Relaxed structures: Pb2CdSeTe2

In Pb2CdSeTe2, every Cd atom was replaced by Mg, Zn or Hg. Each began in the structure of Pb2CdSeTe2, and the atoms and the lattice relaxed within its symmetry.

Pb2CdSeTe2 (I4/mmm), unstable to distortion according to a learned potential, relaxed in PBEsol (our DFT code):
{"group": "I4/mmm", "cell": {"a": 4.476, "c": 18.144}, "sites": [["Cd", "2b", 0, 0, 0.5], ["Pb", "4e", 0, 0, 0.1579], ["Se", "2a", 0, 0, 0], ["Te", "4e", 0, 0, 0.3425]]}

Pb2CdSeTe2 (I4/mmm), unstable to distortion according to a learned potential, relaxed in LDA (CP2K):
{"group": "I4/mmm", "cell": {"a": 4.406, "c": 17.997}, "sites": [["Cd", "2b", 0, 0, 0.5], ["Pb", "4e", 0, 0, 0.1579], ["Se", "2a", 0, 0, 0], ["Te", "4e", 0, 0, 0.3405]]}

Pb2MgSeTe2 (I4/mmm), unstable to distortion according to a learned potential, relaxed in PBEsol (our DFT code):
{"group": "I4/mmm", "cell": {"a": 4.449, "c": 18.198}, "sites": [["Mg", "2b", 0, 0, 0.5], ["Pb", "4e", 0, 0, 0.1588], ["Se", "2a", 0, 0, 0], ["Te", "4e", 0, 0, 0.3432]]}

Pb2MgSeTe2 (I4/mmm), unstable to distortion according to a learned potential, relaxed in LDA (CP2K):
{"group": "I4/mmm", "cell": {"a": 4.39, "c": 18.034}, "sites": [["Mg", "2b", 0, 0, 0.5], ["Pb", "4e", 0, 0, 0.1586], ["Se", "2a", 0, 0, 0], ["Te", "4e", 0, 0, 0.3412]]}

Pb2ZnSeTe2 (I4/mmm), unstable to distortion according to a learned potential, relaxed in PBEsol (our DFT code):
{"group": "I4/mmm", "cell": {"a": 4.482, "c": 17.667}, "sites": [["Pb", "4e", 0, 0, 0.1583], ["Se", "2a", 0, 0, 0], ["Te", "4e", 0, 0, 0.3515], ["Zn", "2b", 0, 0, 0.5]]}

Pb2ZnSeTe2 (I4/mmm), unstable to distortion according to a learned potential, relaxed in LDA (CP2K):
{"group": "I4/mmm", "cell": {"a": 4.408, "c": 17.493}, "sites": [["Pb", "4e", 0, 0, 0.1586], ["Se", "2a", 0, 0, 0], ["Te", "4e", 0, 0, 0.3496], ["Zn", "2b", 0, 0, 0.5]]}

Pb2HgSeTe2 (I4/mmm), unstable to distortion according to a learned potential, relaxed in LDA (CP2K):
{"group": "I4/mmm", "cell": {"a": 4.416, "c": 17.925}, "sites": [["Hg", "2b", 0, 0, 0.5], ["Pb", "4e", 0, 0, 0.158], ["Se", "2a", 0, 0, 0], ["Te", "4e", 0, 0, 0.3397]]}

Pb2MgSeTe2 (I4/mmm), held on the lattice of Pb2CdSeTe2, relaxed in r2SCAN (our DFT code):
{"group": "I4/mmm", "cell": {"a": 4.552, "c": 18.386}, "sites": [["Mg", "2b", 0, 0, 0.5], ["Pb", "4e", 0, 0, 0.1568], ["Se", "2a", 0, 0, 0], ["Te", "4e", 0, 0, 0.3458]]}

Pb2MgSeTe2 (I4/mmm), held on the lattice of Pb2CdSeTe2, relaxed in PBEsol (our DFT code):
{"group": "I4/mmm", "cell": {"a": 4.476, "c": 18.144}, "sites": [["Mg", "2b", 0, 0, 0.5], ["Pb", "4e", 0, 0, 0.1587], ["Se", "2a", 0, 0, 0], ["Te", "4e", 0, 0, 0.3432]]}

Pb2MgSeTe2 (I4/mmm), held on the lattice of Pb2CdSeTe2, relaxed in LDA (CP2K):
{"group": "I4/mmm", "cell": {"a": 4.406, "c": 17.995}, "sites": [["Mg", "2b", 0, 0, 0.5], ["Pb", "4e", 0, 0, 0.1586], ["Se", "2a", 0, 0, 0], ["Te", "4e", 0, 0, 0.3413]]}
